Relaxed structures: Pr2MgSnO6

Hydrostatic pressure was applied to Pr2MgSnO6. The atoms and the lattice relaxed at each pressure.

Pr2MgSnO6 (P4/mmm), at 2.5 GPa, spin-polarized, relaxed in PBEsol (VASP):
{"group": "P4/mmm", "cell": {"a": 3.927, "c": 7.907}, "sites": [["Mg", "1b", 0, 0, 0.5], ["O", "2e", 0, 0.5, 0.5], ["O", "2f", 0, 0.5, 0], ["O", "2g", 0, 0, 0.2529], ["Pr", "2h", 0.5, 0.5, 0.2858], ["Sn", "1a", 0, 0, 0]]}

Pr2MgSnO6 (P4/mmm), at 5 GPa, spin-polarized, relaxed in PBEsol (VASP):
{"group": "P4/mmm", "cell": {"a": 3.91, "c": 7.866}, "sites": [["Mg", "1b", 0, 0, 0.5], ["O", "2e", 0, 0.5, 0.5], ["O", "2f", 0, 0.5, 0], ["O", "2g", 0, 0, 0.2532], ["Pr", "2h", 0.5, 0.5, 0.2854], ["Sn", "1a", 0, 0, 0]]}

Pr2MgSnO6 (P4/mmm), at 10 GPa, spin-polarized, relaxed in PBEsol (VASP):
{"group": "P4/mmm", "cell": {"a": 3.879, "c": 7.793}, "sites": [["Mg", "1b", 0, 0, 0.5], ["O", "2e", 0, 0.5, 0.5], ["O", "2f", 0, 0.5, 0], ["O", "2g", 0, 0, 0.2538], ["Pr", "2h", 0.5, 0.5, 0.2847], ["Sn", "1a", 0, 0, 0]]}
